Relaxed structures: V6MoRu

In V6MoRu, one V atom in 24 (site 1 of 3) was replaced by Ti, Mn or Ta. All runs used one cell of 32 atoms, in which the atoms and the lattice relaxed.

V6MoRu (P4/mmm), relaxed in HSE06:
{"group": "P4/mmm", "cell": {"a": 4.201, "c": 5.992}, "sites": [["Mo", "1b", 0, 0, 0.5], ["Ru", "1c", 0.5, 0.5, 0], ["V", "1a", 0, 0, 0], ["V", "1d", 0.5, 0.5, 0.5], ["V", "4i", 0, 0.5, 0.247]]}

Ti substituting for V (site 1 of 3) in V6MoRu (P4/mmm), 1 in 24, relaxed in r2SCAN:
{"group": "I4/mmm", "cell": {"a": 8.484, "c": 12.034}, "sites": [["Mo", "4d", 0, 0.5, 0.25], ["Mo", "4e", 0, 0, 0.2494], ["Ru", "8h", 0.25, 0.25, 0], ["Ti", "2a", 0, 0, 0], ["V", "2b", 0, 0, 0.5], ["V", "4c", 0, 0.5, 0], ["V", "8f", 0.25, 0.25, 0.25], ["V", "16n", 0, 0.2492, 0.3766], ["V", "16n", 0, 0.2537, 0.1256]]}

Ti substituting for V (site 1 of 3) in V6MoRu (P4/mmm), 1 in 24, relaxed in PBEsol:
{"group": "I4/mmm", "cell": {"a": 8.428, "c": 11.942}, "sites": [["Mo", "4d", 0, 0.5, 0.25], ["Mo", "4e", 0, 0, 0.2497], ["Ru", "8h", 0.2498, 0.2498, 0.5], ["Ti", "2a", 0, 0, 0], ["V", "2b", 0, 0, 0.5], ["V", "4c", 0, 0.5, 0], ["V", "8f", 0.25, 0.25, 0.25], ["V", "16n", 0, 0.2493, 0.3763], ["V", "16n", 0, 0.2532, 0.1255]]}

Ti substituting for V (site 1 of 3) in V6MoRu (P4/mmm), 1 in 24, relaxed in HSE06:
{"group": "I4/mmm", "cell": {"a": 8.419, "c": 12.021}, "sites": [["Mo", "4d", 0, 0.5, 0.25], ["Mo", "4e", 0, 0, 0.2487], ["Ru", "8h", 0.2496, 0.2496, 0], ["Ti", "2a", 0, 0, 0], ["V", "2b", 0, 0, 0.5], ["V", "4c", 0, 0.5, 0], ["V", "8f", 0.25, 0.25, 0.25], ["V", "16n", 0, 0.2489, 0.3771], ["V", "16n", 0, 0.2544, 0.1258]]}

Mn substituting for V (site 1 of 3) in V6MoRu (P4/mmm), 1 in 24, relaxed in r2SCAN:
{"group": "I4/mmm", "cell": {"a": 8.445, "c": 11.99}, "sites": [["Mn", "2a", 0, 0, 0], ["Mo", "4d", 0, 0.5, 0.25], ["Mo", "4e", 0, 0, 0.25], ["Ru", "8h", 0.2492, 0.2492, 0], ["V", "2b", 0, 0, 0.5], ["V", "4c", 0, 0.5, 0], ["V", "8f", 0.25, 0.25, 0.25], ["V", "16n", 0, 0.2473, 0.1227], ["V", "16n", 0, 0.2506, 0.3756]]}

Mn substituting for V (site 1 of 3) in V6MoRu (P4/mmm), 1 in 24, relaxed in PBEsol:
{"group": "I4/mmm", "cell": {"a": 8.394, "c": 11.898}, "sites": [["Mn", "2a", 0, 0, 0], ["Mo", "4d", 0, 0.5, 0.25], ["Mo", "4e", 0, 0, 0.2498], ["Ru", "8h", 0.2492, 0.2492, 0], ["V", "2b", 0, 0, 0.5], ["V", "4c", 0, 0.5, 0], ["V", "8f", 0.25, 0.25, 0.25], ["V", "16n", 0, 0.2477, 0.1231], ["V", "16n", 0, 0.2506, 0.3754]]}

Mn substituting for V (site 1 of 3) in V6MoRu (P4/mmm), 1 in 24, relaxed in HSE06:
{"group": "I4/mmm", "cell": {"a": 8.393, "c": 11.938}, "sites": [["Mn", "2a", 0, 0, 0], ["Mo", "4d", 0, 0.5, 0.25], ["Mo", "4e", 0, 0, 0.2507], ["Ru", "8h", 0.2492, 0.2492, 0], ["V", "2b", 0, 0, 0.5], ["V", "4c", 0, 0.5, 0], ["V", "8f", 0.25, 0.25, 0.25], ["V", "16n", 0, 0.2469, 0.1223], ["V", "16n", 0, 0.2509, 0.3759]]}

Ta substituting for V (site 1 of 3) in V6MoRu (P4/mmm), 1 in 24, relaxed in r2SCAN:
{"group": "I4/mmm", "cell": {"a": 8.494, "c": 12.056}, "sites": [["Mo", "4d", 0, 0.5, 0.25], ["Mo", "4e", 0, 0, 0.2512], ["Ru", "8h", 0.2484, 0.2484, 0.5], ["Ta", "2a", 0, 0, 0], ["V", "2b", 0, 0, 0.5], ["V", "4c", 0, 0.5, 0], ["V", "8f", 0.25, 0.25, 0.25], ["V", "16n", 0, 0.2494, 0.3766], ["V", "16n", 0, 0.2539, 0.1258]]}

Ta substituting for V (site 1 of 3) in V6MoRu (P4/mmm), 1 in 24, relaxed in PBEsol:
{"group": "I4/mmm", "cell": {"a": 8.44, "c": 11.965}, "sites": [["Mo", "4d", 0, 0.5, 0.25], ["Mo", "4e", 0, 0, 0.2513], ["Ru", "8h", 0.2484, 0.2484, 0.5], ["Ta", "2a", 0, 0, 0], ["V", "2b", 0, 0, 0.5], ["V", "4c", 0, 0.5, 0], ["V", "8f", 0.25, 0.25, 0.25], ["V", "16n", 0, 0.2494, 0.3763], ["V", "16n", 0, 0.2538, 0.126]]}

Ta substituting for V (site 1 of 3) in V6MoRu (P4/mmm), 1 in 24, relaxed in HSE06:
{"group": "I4/mmm", "cell": {"a": 8.436, "c": 12.028}, "sites": [["Mo", "4d", 0, 0.5, 0.25], ["Mo", "4e", 0, 0, 0.2508], ["Ru", "8h", 0.2485, 0.2485, 0.5], ["Ta", "2a", 0, 0, 0], ["V", "2b", 0, 0, 0.5], ["V", "4c", 0, 0.5, 0], ["V", "8f", 0.25, 0.25, 0.25], ["V", "16n", 0, 0.249, 0.3771], ["V", "16n", 0, 0.2547, 0.126]]}
